Relaxed structures: MnCoPdNi

Biaxial strain was applied to MnCoPdNi in the (001) plane. Positive strain is tensile. Indices refer to the conventional cell of the ordered crystal (Pmm2). The atoms and the rest of the lattice relaxed, so that the only stress is the imposed one.

MnCoPdNi (Pmm2), +1.5% biaxial strain in the (001) plane, spin-polarized, relaxed in PBEsol (VASP):
{"group": "Pmm2", "cell": {"a": 2.675, "b": 3.611, "c": 5.149}, "sites": [["Co", "1a", 0, 0, 0.0184], ["Mn", "1a", 0, 0, 0.4859], ["Ni", "1d", 0.5, 0.5, 0.2412], ["Pd", "1d", 0.5, 0.5, 0.7545]]}

MnCoPdNi (Pmm2), +3% biaxial strain in the (001) plane, spin-polarized, relaxed in PBEsol (VASP):
{"group": "Pmm2", "cell": {"a": 2.715, "b": 3.664, "c": 5.104}, "sites": [["Co", "1a", 0, 0, 0.0167], ["Mn", "1a", 0, 0, 0.4876], ["Ni", "1d", 0.5, 0.5, 0.2418], ["Pd", "1d", 0.5, 0.5, 0.754]]}

MnCoPdNi (Pmm2), +4.5% biaxial strain in the (001) plane, spin-polarized, relaxed in PBEsol (VASP):
{"group": "Pmm2", "cell": {"a": 2.754, "b": 3.717, "c": 5.066}, "sites": [["Co", "1a", 0, 0, 0.0151], ["Mn", "1a", 0, 0, 0.4892], ["Ni", "1d", 0.5, 0.5, 0.2423], ["Pd", "1d", 0.5, 0.5, 0.7534]]}

MnCoPdNi (Pmm2), +4.5% biaxial strain in the (001) plane, other dimensions held, spin-polarized, relaxed in PBEsol (VASP):
{"group": "Pmm2", "cell": {"a": 2.754, "b": 3.717, "c": 5.201}, "sites": [["Co", "1a", 0, 0, 0.0181], ["Mn", "1a", 0, 0, 0.4878], ["Ni", "1d", 0.5, 0.5, 0.24], ["Pd", "1d", 0.5, 0.5, 0.7541]]}
